Ni5Zn2Al3 (P4/mmm)

This crystal was derived from Ni5Ga2Al3 (P4/mmm; itself made from NiAl by substitution) by replacing Ga by Zn.

Method
VASP relaxed the cell in PBE, with PBE PAW potentials (Al, Ni, Zn), a 500 eV cutoff, Gaussian smearing of 0.1 eV. A copy was also relaxed with the machine-learned potential PET-OMat-S.

Computing times, on virtual CPUs of a shared server
Method | k-points | One run
PBE (VASP) | 11×11×2 | 3.8 min on 1 CPU
PET-OMat-S | n/a | under 1 s on 1 CPU
One run is the wall time to compute the 10-atom cell from scratch, at fixed geometry with those k-points, plus any analysis of its bands, orbitals and charges, which differs between methods.

The density of states is a broadened average over interpolated bands, and can be 20% or more from the value at the Fermi level itself. The properties listed below are for a state with no moment on Ni.

Structure
The crystal is tetragonal (P4/mmm). Its primitive cell in POSCAR format:
Ni5Zn2Al3
1.0
2.8646 0 0
0 2.8646 0
0 0 14.776
Al Ni Zn
3 5 2
Direct
0.5 0.5 0.6994
0.5 0.5 0.5
0.5 0.5 0.3006
0 0 0.7954
0 0 0.5994
0 0 0.4006
0 0 0.2046
0 0 0
0.5 0.5 0.1006
0.5 0.5 0.8994

Properties
Property | Method and value
Formation energy (eV/atom) | PBE gives −0.498, PET-OMat-S gives −0.494
Volume per atom (Å³) | PBE gives 12.13, PET-OMat-S gives 12.02
Bulk modulus (GPa) | PET-OMat-S gives 153
Density of states at E_F (states/eV per atom) | PBE gives 0.51

It has no band gap in PBE, and the states at the Fermi level are mainly Ni d.

Stability
At 0 K, PET-OMat-S finds no imaginary vibration in a supercell of 40 atoms.